Relaxed structures: GaAl2As2Sb

A uniaxial stress strained GaAl2As2Sb along [100]. Positive strain is tensile. Indices refer to the conventional cell of the ordered crystal (I-4m2). The atoms and the rest of the lattice relaxed, so that the only stress is the imposed one.

GaAl2As2Sb (I-4m2), relaxed in r2SCAN (VASP):
{"group": "I-4m2", "cell": {"a": 4.133, "c": 17.535}, "sites": [["Al", "4e", 0, 0, 0.3423], ["As", "4f", 0, 0.5, 0.0792], ["Ga", "2a", 0, 0, 0], ["Sb", "2d", 0, 0.5, 0.75]]}

GaAl2As2Sb (I-4m2), +0.75% uniaxial strain along [100], relaxed in r2SCAN (VASP):
{"group": "Imm2", "cell": {"a": 4.133, "b": 4.164, "c": 17.475}, "sites": [["Al", "2b", 0, 0.5, 0.3421], ["Al", "2b", 0, 0.5, 0.6575], ["As", "2a", 0, 0, 0.5794], ["As", "2a", 0, 0, 0.9209], ["Ga", "2b", 0, 0.5, 0.9998], ["Sb", "2a", 0, 0, 0.2502]]}

GaAl2As2Sb (I-4m2), +0.75% uniaxial strain along [100], relaxed in PBEsol (VASP):
{"group": "Imm2", "cell": {"a": 4.13, "b": 4.162, "c": 17.446}, "sites": [["Al", "2b", 0, 0.5, 0.3422], ["Al", "2b", 0, 0.5, 0.6574], ["As", "2a", 0, 0, 0.5791], ["As", "2a", 0, 0, 0.9212], ["Ga", "2b", 0, 0.5, 0.9998], ["Sb", "2a", 0, 0, 0.2502]]}

GaAl2As2Sb (I-4m2), +1.5% uniaxial strain along [100], relaxed in r2SCAN (VASP):
{"group": "Imm2", "cell": {"a": 4.132, "b": 4.195, "c": 17.415}, "sites": [["Al", "2b", 0, 0.5, 0.342], ["Al", "2b", 0, 0.5, 0.6573], ["As", "2a", 0, 0, 0.5796], ["As", "2a", 0, 0, 0.9211], ["Ga", "2b", 0, 0.5, 0.9997], ["Sb", "2a", 0, 0, 0.2504]]}

GaAl2As2Sb (I-4m2), +1.5% uniaxial strain along [100], relaxed in PBEsol (VASP):
{"group": "Imm2", "cell": {"a": 4.13, "b": 4.193, "c": 17.382}, "sites": [["Al", "2a", 0, 0, 0.342], ["Al", "2a", 0, 0, 0.6572], ["As", "2b", 0, 0.5, 0.5793], ["As", "2b", 0, 0.5, 0.9214], ["Ga", "2a", 0, 0, 0.9997], ["Sb", "2b", 0, 0.5, 0.2504]]}

GaAl2As2Sb (I-4m2), +2.25% uniaxial strain along [100], relaxed in r2SCAN (VASP):
{"group": "Imm2", "cell": {"a": 4.132, "b": 4.226, "c": 17.354}, "sites": [["Al", "2a", 0, 0, 0.3418], ["Al", "2a", 0, 0, 0.6571], ["As", "2b", 0, 0.5, 0.5797], ["As", "2b", 0, 0.5, 0.9212], ["Ga", "2a", 0, 0, 0.9995], ["Sb", "2b", 0, 0.5, 0.2506]]}

GaAl2As2Sb (I-4m2), +2.25% uniaxial strain along [100], relaxed in PBEsol (VASP):
{"group": "Imm2", "cell": {"a": 4.129, "b": 4.224, "c": 17.317}, "sites": [["Al", "2a", 0, 0, 0.3418], ["Al", "2a", 0, 0, 0.657], ["As", "2b", 0, 0.5, 0.5795], ["As", "2b", 0, 0.5, 0.9216], ["Ga", "2a", 0, 0, 0.9995], ["Sb", "2b", 0, 0.5, 0.2506]]}

GaAl2As2Sb (I-4m2), +2.25% uniaxial strain along [100], other dimensions held, relaxed in r2SCAN (VASP):
{"group": "Imm2", "cell": {"a": 4.133, "b": 4.226, "c": 17.535}, "sites": [["Al", "2a", 0, 0, 0.3417], ["Al", "2a", 0, 0, 0.6572], ["As", "2b", 0, 0.5, 0.5797], ["As", "2b", 0, 0.5, 0.9211], ["Ga", "2a", 0, 0, 0.9996], ["Sb", "2b", 0, 0.5, 0.2505]]}

GaAl2As2Sb (I-4m2), +2.25% uniaxial strain along [100], other dimensions held, relaxed in PBEsol (VASP):
{"group": "Imm2", "cell": {"a": 4.131, "b": 4.224, "c": 17.508}, "sites": [["Al", "2b", 0, 0.5, 0.3417], ["Al", "2b", 0, 0.5, 0.6572], ["As", "2a", 0, 0, 0.5795], ["As", "2a", 0, 0, 0.9215], ["Ga", "2b", 0, 0.5, 0.9996], ["Sb", "2a", 0, 0, 0.2506]]}
